Crystal record: CdMnCl4 (C2/m)

The starting structure is that of CdCl2 (R-3m), with 1/2 of the Cd replaced by Mn in one ordered arrangement.

How was it computed?
The geometry is from rev-vdW-DF2 (VASP, 500 eV cutoff) under symmetry constraints.

Computing times, on virtual CPUs of a shared server
Method | k-points | One run
rev-vdW-DF2 (VASP) | 7×7×4 | 3.9 min on 12 CPUs
One run is the wall time to compute the 6-atom cell from scratch, at fixed geometry with those k-points, plus any analysis of its bands, orbitals and charges, which differs between methods.

The formation energy's elemental references include antiferromagnetic fcc Mn. The spins were started parallel, and another order may lie lower.

What does the calculation predict?
Method | Band gap (eV) | Formation energy (eV/atom) | Spin moment per atom (μB) | Volume per atom (Å³)
rev-vdW-DF2 | 1.78 | −1.191 | 0.83 | 23.72

In rev-vdW-DF2 the valence edge is mainly Mn d and Cl p; the conduction edge is mainly Mn d.

Where are the atoms?
The crystal is monoclinic, C2/m (No. 12), with a = 11.800 Å, b = 3.752 Å, c = 6.540 Å, β = 100.6°. Its sites are Cl 4i (0.1240, 0, 0.361), 4i (0.3797, 0, 0.115); Mn 2a (0, 0, 0); Cd 2d (0, 1/2, 1/2). Mn has 6 Cl at 2.54 to 2.55 Å; Cd has 6 Cl at 2.64 to 2.65 Å.